Relaxed structures: Pt6ZnAl

In Pt6ZnAl, one Al atom in 4 was replaced by Ga or Ge. All runs used one cell of 32 atoms, in which the atoms and the lattice relaxed.

Pt6ZnAl (P4/mmm), relaxed in PBEsol (VASP):
{"group": "P4/mmm", "cell": {"a": 3.879, "c": 7.726}, "sites": [["Al", "1b", 0, 0, 0.5], ["Pt", "1c", 0.5, 0.5, 0], ["Pt", "1d", 0.5, 0.5, 0.5], ["Pt", "4i", 0, 0.5, 0.2524], ["Zn", "1a", 0, 0, 0]]}

Pt6ZnAl (P4/mmm), relaxed in SCAN (VASP):
{"group": "P4/mmm", "cell": {"a": 3.848, "c": 7.672}, "sites": [["Al", "1b", 0, 0, 0.5], ["Pt", "1c", 0.5, 0.5, 0], ["Pt", "1d", 0.5, 0.5, 0.5], ["Pt", "4i", 0, 0.5, 0.2531], ["Zn", "1a", 0, 0, 0]]}

Ga substituting for Al in Pt6ZnAl (P4/mmm), 1 in 4, relaxed in PBEsol (VASP):
{"group": "I4/mmm", "cell": {"a": 7.761, "c": 15.47}, "sites": [["Al", "2b", 0, 0, 0.5], ["Al", "4c", 0, 0.5, 0], ["Ga", "2a", 0, 0, 0], ["Pt", "8f", 0.25, 0.25, 0.25], ["Pt", "8h", 0.2486, 0.2486, 0.5], ["Pt", "16n", 0, 0.2497, 0.3759], ["Pt", "16n", 0, 0.251, 0.1241], ["Zn", "4d", 0, 0.5, 0.25], ["Zn", "4e", 0, 0, 0.2498]]}

Ge substituting for Al in Pt6ZnAl (P4/mmm), 1 in 4, relaxed in PBEsol (VASP):
{"group": "I4/mmm", "cell": {"a": 7.766, "c": 15.477}, "sites": [["Al", "2b", 0, 0, 0.5], ["Al", "4c", 0, 0.5, 0], ["Ge", "2a", 0, 0, 0], ["Pt", "8f", 0.25, 0.25, 0.25], ["Pt", "8h", 0.2485, 0.2485, 0.5], ["Pt", "16n", 0, 0.2495, 0.3761], ["Pt", "16n", 0, 0.2519, 0.1247], ["Zn", "4d", 0, 0.5, 0.25], ["Zn", "4e", 0, 0, 0.2501]]}

Ge substituting for Al in Pt6ZnAl (P4/mmm), 1 in 4, relaxed in SCAN (VASP):
{"group": "I4/mmm", "cell": {"a": 7.703, "c": 15.384}, "sites": [["Al", "2b", 0, 0, 0.5], ["Al", "4c", 0, 0.5, 0], ["Ge", "2a", 0, 0, 0], ["Pt", "8f", 0.25, 0.25, 0.25], ["Pt", "8h", 0.2474, 0.2474, 0.5], ["Pt", "16n", 0, 0.2493, 0.3762], ["Pt", "16n", 0, 0.2524, 0.1244], ["Zn", "4d", 0, 0.5, 0.25], ["Zn", "4e", 0, 0, 0.2499]]}
